Crystal record: Cs4TiSnI12 (R-3m)

This crystal was built from Cs4ZrSnI12 (R-3m; itself made from Cs2SnCl6 by substitution) by replacing Zr by Ti.

VASP relaxed the cell in PBE, with PBE PAW potentials (Ti_sv, Sn_d, I, Cs_sv), a 450 eV cutoff, Gaussian smearing of 0.02 eV. A copy was also relaxed with the machine-learned potential MACE-MPA-0.

Computing times, on virtual CPUs of a shared server
Method | k-points | One run
PBE (VASP) | 3×3×3 | 5.8 min on 6 CPUs
MACE-MPA-0 | n/a | under 1 s on 1 CPU
One run is the wall time to compute the 18-atom cell from scratch, at fixed geometry with those k-points, plus any analysis of its bands, orbitals and charges, which differs between methods.

Spin-orbit coupling is left out of the properties listed below, though the crystal holds I. The formation energy's elemental references include the I2 molecule.

The crystal is trigonal (R-3m). Its primitive cell in extended XYZ format, in Å:
18
Lattice="-2.4487 6.9038 -4.2292 2.4487 -6.9038 -4.2292 -12.139 -6.8963 4.2292" pbc="T T T"
Ti -4.845 -6.9 0
Sn 0 0 0
I -1.193 -1.681 -2.054
I -5.026 -1.603 -4.229
I -1.193 -1.681 -6.405
I -6.166 1.609 -2.261
I 0.067 -5.233 -4.229
I -3.717 -5.294 -1.968
I -5.973 -8.506 -1.968
I -12.206 -1.664 0
I -8.422 -1.602 -2.261
I -10.946 -5.215 -2.176
I -7.113 -5.293 0
I -10.946 -5.215 2.176
Cs -2.447 1.723 -4.229
Cs -4.879 -1.731 0
Cs -7.26 -5.166 -4.229
Cs -9.692 -8.619 0

Property | PBE | MACE-MPA-0
Band gap (eV) | 0.53 | n/a
Formation energy (eV/atom) | −1.160 | −1.198
Volume per atom (Å³) | 47.32 | 47.53
Bulk modulus (GPa) | n/a | 7

In PBE the gap is direct; the valence edge is mainly I p; the conduction edge is mainly I p and Sn s.

At 0 K, MACE-MPA-0 finds no imaginary vibration in a supercell of 72 atoms.